Relaxed structures: InP3O9

In InP3O9, a fraction x of the In atoms was replaced by Al. Every composition used one cell of 26 atoms with 2 of these sites, and the atoms and the lattice relaxed.

InP3O9 (Cc), relaxed in PBE+D3 (SIESTA):
{"group": "Cc", "cell": {"a": 13.56, "b": 6.63, "c": 9.651, "beta": 128.96}, "sites": [["In", "4a", 0.2542, 0.229, 0.5005], ["O", "4a", 0.004, 0.2505, 0.8905], ["O", "4a", 0.0857, 0.4075, 0.4065], ["O", "4a", 0.0989, 0.3276, 0.7327], ["O", "4a", 0.104, 0.0558, 0.2787], ["O", "4a", 0.2225, 0.1084, 0.678], ["O", "4a", 0.2939, 0.3334, 0.3281], ["O", "4a", 0.351, 0.4983, 0.6458], ["O", "4a", 0.3803, 0.032, 0.0989], ["O", "4a", 0.4738, 0.4027, 0.9693], ["P", "4a", 0.0102, 0.4242, 0.7755], ["P", "4a", 0.1078, 0.1061, 0.671], ["P", "4a", 0.395, 0.4186, 0.3232]]}

AlInP6O18 (P1), relaxed in PBE+D3 (SIESTA):
26
Lattice="7.3641 -0.0455 -0.0359 4.5279 5.7798 -0.0154 -5.1817 -2.4716 7.5329" pbc="T T T"
In 9.541 2.888 -0.011
O 5.005 5.484 0.021
O 4.241 2.776 0.707
O 6.094 1.164 1.002
P 0.178 0.563 1.37
O 1.211 1.669 1.47
O 9.546 4.347 1.563
P 4.891 1.943 1.782
O 3.846 0.764 2.176
P 4.018 -0.809 2.517
O 0.079 -0.404 2.523
O 7.166 4.354 2.528
O 5.326 2.617 3.069
Al 5.682 4.4 3.718
O 4.664 -0.673 4.004
O 1.868 0.285 4.312
O 2.184 2.697 4.596
O -0.403 -1.423 4.858
P -1.886 -1.588 5.066
O 6.686 3.712 5.153
P 1.765 1.33 5.385
O 0.178 1.422 5.699
P 6.532 2.547 6.104
O 5.152 1.933 6.212
O -2.449 -1.306 6.448
O 2.479 1.167 6.714

AlP3O9 (Cc), relaxed in PBE+D3 (SIESTA):
{"group": "Cc", "cell": {"a": 12.911, "b": 6.349, "c": 9.283, "beta": 126.69}, "sites": [["Al", "4a", 0.251, 0.266, 0.0026], ["O", "4a", 0.0209, 0.2795, 0.1382], ["O", "4a", 0.0228, 0.0691, 0.5114], ["O", "4a", 0.1107, 0.4589, 0.908], ["O", "4a", 0.1533, 0.0325, 0.8467], ["O", "4a", 0.2219, 0.16, 0.1684], ["O", "4a", 0.2733, 0.3919, 0.837], ["O", "4a", 0.368, 0.4625, 0.1802], ["O", "4a", 0.4007, 0.1059, 0.0861], ["O", "4a", 0.4052, 0.1584, 0.7854], ["P", "4a", 0.116, 0.0838, 0.1799], ["P", "4a", 0.3836, 0.3959, 0.822], ["P", "4a", 0.4912, 0.0442, 0.7355]]}
